Relaxed structures: ZrTi3Sb2P2

One point defect at a time was put into ZrTi3Sb2P2: P vacancy (next to 6 Ti); Ti-on-Sb antisite (next to 6 Ti). The perfect cell has 32 atoms. Its lattice was held, and the atoms relaxed.

A neutral P vacancy (next to 6 Ti) in ZrTi3Sb2P2 (P3m1), 32-atom cell, relaxed in r2SCAN (VASP):
{"group": "P3m1", "cell": {"a": 7.391, "c": 12.746}, "sites": [["P", "1b", "1/3", "2/3", 0.1134], ["P", "3d", 0.3332, 0.1666, 0.1141], ["P", "3d", 0.3333, 0.1667, 0.5982], ["Sb", "1a", 0, 0, 0.3562], ["Sb", "1c", "2/3", "1/3", 0.839], ["Sb", "3d", 0.0042, 0.5021, 0.3567], ["Sb", "3d", 0.1686, 0.3373, 0.8386], ["Ti", "1a", 0, 0, 0.6962], ["Ti", "1c", "2/3", "1/3", 0.2104], ["Ti", "1c", "2/3", "1/3", 0.5004], ["Ti", "3d", 0.1624, 0.3247, 0.5], ["Ti", "3d", 0.1679, 0.3357, 0.2089], ["Ti", "3d", 0.5042, 0.0083, 0.6963], ["Zr", "1a", 0, 0, 0.9994], ["Zr", "3d", 0.0011, 0.5005, 0.0005]]}

A neutral P vacancy (next to 6 Ti) in ZrTi3Sb2P2 (P3m1), 32-atom cell, relaxed in PBEsol (VASP):
{"group": "P3m1", "cell": {"a": 7.295, "c": 12.673}, "sites": [["P", "1a", 0, 0, 0.1139], ["P", "3d", 0, 0.5, 0.5981], ["P", "3d", 0.5, 0.0001, 0.1147], ["Sb", "1b", "1/3", "2/3", 0.838], ["Sb", "1c", "2/3", "1/3", 0.3567], ["Sb", "3d", 0.1648, 0.3295, 0.3565], ["Sb", "3d", 0.3297, 0.1649, 0.8384], ["Ti", "1b", "1/3", "2/3", 0.2103], ["Ti", "1b", "1/3", "2/3", 0.501], ["Ti", "1c", "2/3", "1/3", 0.6952], ["Ti", "3d", 0.1694, 0.3387, 0.6952], ["Ti", "3d", 0.3316, 0.1658, 0.2092], ["Ti", "3d", 0.3389, 0.1695, 0.5008], ["Zr", "1c", "2/3", "1/3", 0.9999], ["Zr", "3d", 0.1664, 0.3329, 0.0005]]}

A neutral Ti-on-Sb antisite (next to 6 Ti) in ZrTi3Sb2P2 (P3m1), 32-atom cell, relaxed in r2SCAN (VASP):
{"group": "P3m1", "cell": {"a": 7.391, "c": 12.746}, "sites": [["P", "1c", "2/3", "1/3", 0.1138], ["P", "1c", "2/3", "1/3", 0.5987], ["P", "3d", 0.1666, 0.3331, 0.5985], ["P", "3d", 0.1668, 0.3336, 0.1132], ["Sb", "1a", 0, 0, 0.8403], ["Sb", "3d", 0.0009, 0.5004, 0.8399], ["Sb", "3d", 0.3323, 0.1662, 0.3552], ["Ti", "1a", 0, 0, 0.2075], ["Ti", "1a", 0, 0, 0.5022], ["Ti", "1b", "1/3", "2/3", 0.3562], ["Ti", "1b", "1/3", "2/3", 0.6943], ["Ti", "3d", 0.3308, 0.1654, 0.6968], ["Ti", "3d", 0.5013, 0.0027, 0.2086], ["Ti", "3d", 0.5024, 0.0047, 0.5019], ["Zr", "1b", "1/3", "2/3", 0.9999], ["Zr", "3d", 0.3321, 0.1661, 0.9992]]}

A neutral Ti-on-Sb antisite (next to 6 Ti) in ZrTi3Sb2P2 (P3m1), 32-atom cell, relaxed in PBEsol (VASP):
{"group": "P3m1", "cell": {"a": 7.295, "c": 12.673}, "sites": [["P", "1c", "2/3", "1/3", 0.115], ["P", "1c", "2/3", "1/3", 0.5983], ["P", "3d", 0.1667, 0.3334, 0.5985], ["P", "3d", 0.1668, 0.3337, 0.1136], ["Sb", "1a", 0, 0, 0.8399], ["Sb", "3d", 0.0006, 0.5003, 0.8394], ["Sb", "3d", 0.3321, 0.166, 0.3553], ["Ti", "1a", 0, 0, 0.2072], ["Ti", "1a", 0, 0, 0.5029], ["Ti", "1b", "1/3", "2/3", 0.3563], ["Ti", "1b", "1/3", "2/3", 0.6939], ["Ti", "3d", 0.3313, 0.1656, 0.6958], ["Ti", "3d", 0.5007, 0.0015, 0.209], ["Ti", "3d", 0.5019, 0.0038, 0.5019], ["Zr", "1b", "1/3", "2/3", 0.9999], ["Zr", "3d", 0.3326, 0.1663, 0.9997]]}
